Crystal record: Gd2Co3Ga9 (Cmcm)

The starting structure is Materials Project mp-866782.

Method
VASP relaxed the atoms and the lattice in PBE+U, with PBE PAW potentials (Co, Ga_d, Gd), a 520 eV cutoff, Gaussian smearing of 0.1 eV, U = 6 eV on Gd f and 4×4×3 k-points along the computed cell's own vectors. The spins are collinear and spin–orbit coupling is left out, so no moment has an orbital part. An atom's moment is the part within a sphere round it, so the atoms' moments needn't add up to the cell's. In a test, a search of spin orders like the one below ended with antiparallel spins for three in four known antiferromagnets, and with parallel ones for seven in eight ferromagnets.

Computing times, on virtual CPUs of a shared server
Method | k-points | Work | Runs | Total CPU time
PBE+U (VASP) | 4×4×3 | 1 cell of 28 atoms, relaxed | 6 | 53 h
A total includes any relaxation, mostly from another method's geometry, and further runs for band edges, spin states, other properties or references, whose cells and meshes can differ.

The PBE+U formation energy is against the pure elements, each relaxed by the same method, and has no fitted corrections. In a test on known compounds, such values lay typically 0.05 eV per atom from measured enthalpies, and over 0.18 in one case of ten. It doesn't show whether the crystal is stable against other compounds.

Structure
The crystal is orthorhombic (Cmcm). Its 28-atom cell in JSON:
{"lattice_angstrom": [[6.3946, -3.7128, 0.0], [6.3946, 3.7128, 0.0], [0.0, 0.0, 9.4921]], "species": ["Co", "Co", "Co", "Co", "Co", "Co", "Ga", "Ga", "Ga", "Ga", "Ga", "Ga", "Ga", "Ga", "Ga", "Ga", "Ga", "Ga", "Ga", "Ga", "Ga", "Ga", "Ga", "Ga", "Gd", "Gd", "Gd", "Gd"], "fractional": [[0.0, 0.0, 0.5], [0.0, 0.0, 0.0], [0.6706, 0.6706, 0.5], [0.3294, 0.3294, 0.0], [0.3294, 0.3294, 0.5], [0.6706, 0.6706, 0.0], [0.5491, 0.6634, 0.25], [0.4509, 0.3366, 0.75], [0.6634, 0.5491, 0.75], [0.3366, 0.4509, 0.25], [0.8775, 0.1225, 0.75], [0.1225, 0.8775, 0.25], [0.3343, 0.6657, 0.556], [0.6657, 0.3343, 0.056], [0.6657, 0.3343, 0.444], [0.3343, 0.6657, 0.944], [0.6658, 0.001, 0.5709], [0.3342, 0.999, 0.0709], [0.001, 0.6658, 0.4291], [0.999, 0.3342, 0.9291], [0.3342, 0.999, 0.4291], [0.6658, 0.001, 0.9291], [0.999, 0.3342, 0.5709], [0.001, 0.6658, 0.0709], [0.6685, 0.0029, 0.25], [0.3315, 0.9971, 0.75], [0.0029, 0.6685, 0.75], [0.9971, 0.3315, 0.25]]}

Spin moments in μB, in the same order of atoms:
PBE+U: 0.00 0.00 0.00 0.00 0.00 0.00 0.00 0.00 0.00 0.00 0.00 0.00 0.00 0.00 0.00 0.00 0.00 0.00 0.00 0.00 0.00 0.00 0.00 0.00 6.92 6.92 −6.92 −6.92

Results
Property | Method and value
Net spin moment of the 28-atom cell | PBE+U gives 0.00 μB
Formation energy | PBE+U gives −0.462 eV/atom
Volume | PBE+U gives 16.10 Å³ per atom

In PBE+U the state given has antiparallel spins that cancel, and no gap or one of under 0.1 eV. Its spins started with sizes of 7 μB on Gd. The crystal was first relaxed from a start with the spin of Gd opposed to those of the 3d metals, and two other patterns of signs were then tried at that geometry. The lower lay 3 meV per atom of Gd below the first state, so it was relaxed in its turn and is the one given. The first had parallel spins, with a net moment of 28.59 μB for this cell. So small a difference leaves the true order open. The relaxation kept the symmetry of the atoms and their starting spins. Any distortions of under 0.02 Å were then averaged out.